Relaxed structures: KI

In KI, every K atom was replaced by Na or Rb. Each began in the structure of KI, and the atoms and the lattice relaxed within its symmetry.

RbI (Fm-3m), relaxed in PBE+D3(BJ) (Quantum ESPRESSO):
{"group": "Fm-3m", "cell": {"a": 7.321}, "sites": [["I", "4b", 0, 0, 0.5], ["Rb", "4a", 0, 0, 0]]}

RbI (Fm-3m), relaxed in RPBE (SIESTA):
{"group": "Fm-3m", "cell": {"a": 7.672}, "sites": [["I", "4b", 0, 0, 0.5], ["Rb", "4a", 0, 0, 0]]}

RbI (Fm-3m), held on the lattice of KI, relaxed in r2SCAN (VASP):
{"group": "Fm-3m", "cell": {"a": 7.095}, "sites": [["I", "4b", 0, 0, 0.5], ["Rb", "4a", 0, 0, 0]]}

RbI (Fm-3m), held on the lattice of KI, relaxed in PBE+D3(BJ) (Quantum ESPRESSO):
{"group": "Fm-3m", "cell": {"a": 7.003}, "sites": [["I", "4b", 0, 0, 0.5], ["Rb", "4a", 0, 0, 0]]}

RbI (Fm-3m), held on the lattice of KI, relaxed in RPBE (SIESTA):
{"group": "Fm-3m", "cell": {"a": 7.383}, "sites": [["I", "4b", 0, 0, 0.5], ["Rb", "4a", 0, 0, 0]]}
